Relaxed structures: Si2CO6

One point defect at a time was put into Si2CO6: C vacancy; Si-on-C antisite; Si vacancy. The perfect cell has 36 atoms. Its lattice was held, and the atoms relaxed.

A neutral C vacancy in Si2CO6 (C2), 36-atom cell, spin-polarized, relaxed in PBEsol (Quantum ESPRESSO):
{"group": "C2", "cell": {"a": 10.171, "b": 9.673, "c": 7.565, "beta": 91.16}, "sites": [["C", "2a", 0, 0.2506, 0], ["C", "2a", 0, 0.7316, 0], ["C", "2b", 0, 0.4931, 0.5], ["O", "4c", 0.0045, 0.8815, 0.6516], ["O", "4c", 0.0291, 0.1665, 0.1438], ["O", "4c", 0.0302, 0.4097, 0.6441], ["O", "4c", 0.0379, 0.6463, 0.1397], ["O", "4c", 0.1007, 0.069, 0.4557], ["O", "4c", 0.1058, 0.8146, 0.9558], ["O", "4c", 0.1077, 0.3331, 0.9647], ["O", "4c", 0.1083, 0.575, 0.4627], ["O", "4c", 0.2263, 0.021, 0.8025], ["O", "4c", 0.2425, 0.2746, 0.3205], ["O", "4c", 0.2437, 0.5247, 0.8133], ["O", "4c", 0.2455, 0.7705, 0.3123], ["Si", "4c", 0.1489, 0.8783, 0.7614], ["Si", "4c", 0.1579, 0.1378, 0.2709], ["Si", "4c", 0.1604, 0.3859, 0.7721], ["Si", "4c", 0.1665, 0.6293, 0.273]]}

A neutral Si-on-C antisite in Si2CO6 (C2), 36-atom cell, relaxed in PBEsol (Quantum ESPRESSO):
36
Lattice="-0.0505 4.8363 5.0854 -0.0505 -4.8363 5.0854 7.5646 0 -0.0786" pbc="T T T"
O 3.442 -0.805 1.232
Si 6.002 1.119 1.597
Si 1.976 -1.308 1.691
O 6.204 -0.292 2.355
O 2.367 2.177 2.356
O 5.286 2.111 2.63
O 1.338 -0.227 2.704
Si 5.484 -1.279 3.427
Si 1.7 1.165 3.433
O 0.105 -3.074 3.954
O 4.049 -0.668 3.955
O 0.273 1.763 3.994
O 2.448 -3.813 4.719
O 2.658 0.95 4.739
O 6.443 3.377 4.681
O 6.407 -1.468 4.783
Si 3.732 -4.717 5.046
C 3.732 0.133 5.046
C -0.05 -2.271 5.085
C -0.05 2.563 5.085
O 1.056 -1.468 5.31
O 5.015 -3.813 5.373
O 4.806 0.95 5.354
O 1.02 3.377 5.411
O 7.359 -3.074 6.139
O 3.415 -0.668 6.138
O 7.191 1.763 6.098
Si 1.979 -1.279 6.665
Si 5.764 1.165 6.659
O 6.126 -0.227 7.388
O 2.178 2.111 7.462
O 1.259 -0.292 7.737
O 5.097 2.177 7.737
Si 5.488 -1.308 8.402
Si 1.462 1.119 8.495
O 4.022 -0.805 8.86
